Relaxed structures: Zr2Ti2CN3

Films of Zr2Ti2CN3 with (11-20) faces were cut to different thicknesses. Each has the bulk's composition, and bare surfaces. The in-plane lattice was held at the bulk's, and all atoms relaxed.

Zr2Ti2CN3 (R3m), relaxed in PBEsol (Quantum ESPRESSO):
{"group": "R3m", "cell": {"a": 3.125, "c": 30.508}, "sites": [["C", "3a", 0, 0, 0.497], ["N", "3a", 0, 0, 0.2538], ["N", "3a", 0, 0, 0.7513], ["N", "3a", 0, 0, 0.9973], ["Ti", "3a", 0, 0, 0.1252], ["Ti", "3a", 0, 0, 0.6259], ["Zr", "3a", 0, 0, 0.3744], ["Zr", "3a", 0, 0, 0.875]]}

The (11-20) surface of Zr2Ti2CN3 (R3m), 4.7 Å film, relaxed in PBEsol (Quantum ESPRESSO):
24
Lattice="10.328 0.0004 0 -0.946 5.3302 0 0 0 16.1277" pbc="T T F"
C 4.063 5.162 6.444
Zr 6.166 2.152 6.545
N 2.368 1.319 6.563
N 9.746 2.562 6.551
N 7.143 4.078 6.584
Zr 0.537 4.711 6.568
Ti 3.258 3.269 6.712
Ti 8.92 0.7 6.764
Ti 3.794 0.623 8.064
N 7.531 1.424 8.064
Zr 0.918 1.996 8.064
C 4.674 2.621 8.064
Ti 8.468 3.369 8.064
N 1.902 4.002 8.064
Zr 5.591 4.733 8.064
N 9.378 5.29 8.064
Ti 8.92 0.7 9.364
Ti 3.258 3.269 9.416
N 7.143 4.078 9.544
N 2.368 1.319 9.565
Zr 6.166 2.152 9.583
N 9.746 2.562 9.576
Zr 0.537 4.711 9.56
C 4.063 5.162 9.684

The (11-20) surface of Zr2Ti2CN3 (R3m), 6.3 Å film, relaxed in PBEsol (Quantum ESPRESSO):
32
Lattice="10.328 0.0004 0 -0.946 5.3302 0 0 0 17.6916" pbc="T T F"
Zr 6.115 2.024 6.537
Zr 0.477 4.688 6.548
C 4.115 5.268 6.491
N 2.359 1.351 6.587
N 9.777 2.625 6.579
N 7.191 4.09 6.584
Ti 8.934 0.649 6.802
Ti 3.235 3.31 6.765
Ti 3.77 0.648 7.92
Ti 8.467 3.333 7.917
N 7.559 1.385 7.991
Zr 0.924 1.995 8.045
C 4.637 2.627 7.99
N 1.917 4.01 8.008
Zr 5.631 4.671 8.013
N 9.329 5.3 8.025
Zr 0.451 4.66 9.647
N 2.39 1.345 9.684
Zr 6.104 2.006 9.678
N 9.802 2.635 9.667
N 7.086 4.05 9.701
C 4.164 5.292 9.701
Ti 8.94 0.668 9.774
Ti 3.297 3.313 9.772
Ti 3.708 0.645 10.927
Ti 8.461 3.314 10.89
N 7.664 1.425 11.108
Zr 0.95 2.023 11.144
N 1.886 4.016 11.105
N 9.304 5.29 11.113
C 4.588 2.603 11.201
Zr 5.642 4.689 11.155

The (11-20) surface of Zr2Ti2CN3 (R3m), 7.8 Å film, relaxed in PBEsol (Quantum ESPRESSO):
40
Lattice="10.328 0.0004 0 -0.946 5.3302 0 0 0 19.2554" pbc="T T F"
Zr 6.121 2.031 6.546
C 4.103 5.258 6.478
N 2.365 1.355 6.583
N 9.783 2.639 6.601
N 7.175 4.084 6.597
Zr 0.494 4.689 6.581
Ti 3.237 3.31 6.744
Ti 8.926 0.643 6.798
Ti 8.458 3.339 7.94
Ti 3.785 0.648 7.988
N 7.57 1.375 8.011
Zr 0.935 1.986 8.008
C 4.639 2.629 8.006
N 1.911 4.007 8.039
Zr 5.608 4.677 8.009
N 9.333 5.3 8.041
Ti 8.93 0.68 9.628
N 2.388 1.34 9.628
Zr 6.114 2.015 9.628
N 9.779 2.638 9.628
Ti 3.285 3.32 9.628
N 7.129 4.043 9.628
Zr 0.455 4.648 9.628
C 4.126 5.311 9.628
N 7.57 1.375 11.245
Zr 0.935 1.986 11.248
C 4.639 2.629 11.25
N 1.911 4.007 11.216
Zr 5.608 4.677 11.246
N 9.333 5.3 11.215
Ti 3.785 0.648 11.267
Ti 8.458 3.339 11.315
Ti 8.926 0.643 12.457
Ti 3.237 3.31 12.511
N 2.365 1.355 12.673
Zr 6.121 2.031 12.709
N 9.783 2.639 12.654
N 7.175 4.084 12.658
Zr 0.494 4.689 12.675
C 4.103 5.258 12.777
